Computed properties of Ta2NbReSe8 (Pmm2)

Ta2NbReSe8 was derived from Ta2NbWSe8 (Pmm2; itself made from WSe2 by substitution) by replacing W by Re.

How was it computed?
VASP relaxed the cell in r2SCAN+rVV10, with PBE PAW potentials (Se, Nb_sv, Ta_pv, Re), a 450 eV cutoff, Gaussian smearing of 0.1 eV. That geometry also served for the hybrid HSE06 (VASP). A copy was also relaxed with rev-vdW-DF2 (VASP).

Computing times, on virtual CPUs of a shared AMD EPYC server
Method | k-points | One run
r2SCAN+rVV10 (VASP) | 10×3×6 | 4.9 min on 16 CPUs
rev-vdW-DF2 (VASP) | 10×3×6 | 3.9 min on 8 CPUs
r2SCAN-L (VASP) | 10×3×6 | 6.3 min on 4 CPUs
HSE06 (VASP) | 10×4×6 | 2 h on 16 CPUs
One run is the wall time to compute the 12-atom cell from scratch, at fixed geometry with those k-points, plus any analysis of its bands, orbitals and charges, which differs between methods. HSE06 (VASP) takes its exact exchange from every second k-point along each axis.

HSE06 tends to make a metal's bands too wide and its moments too large, so a GGA is often nearer to measurement. The density of states is a broadened average over interpolated bands, and can be 20% or more from the value at the Fermi level itself.

What does the calculation predict?
Formation energy (eV/atom): r2SCAN+rVV10 gives −0.838, rev-vdW-DF2 gives −0.737
Volume per atom (Å³): r2SCAN+rVV10 gives 21.72, rev-vdW-DF2 gives 21.47
Density of states within 0.4 eV of E_F (states/eV per atom): r2SCAN+rVV10 gives 0.36, HSE06 gives 0.27, rev-vdW-DF2 gives 0.42

It has no band gap in r2SCAN+rVV10, and the states at the Fermi level are mainly Nb d, Ta d and Se p. It has none in HSE06 either.

Where are the atoms?
{"space_group": "Pmm2 (No. 25)", "abc_angstrom": [3.395, 13.02, 5.897], "angles": [90, 90, 90], "sites": [["Se", "2g", 0, 0.3752, 0.6739], ["Se", "2h", 0.5, 0.1266, 0.833], ["Se", "2h", 0.5, 0.3724, 0.1609], ["Se", "2g", 0, 0.1318, 0.3317], ["Nb", "1c", 0.5, 0, 0.1753], ["Ta", "1a", 0, 0, 0.6539], ["Ta", "1b", 0, 0.5, 0.3353], ["Re", "1d", 0.5, 0.5, 0.8367]]}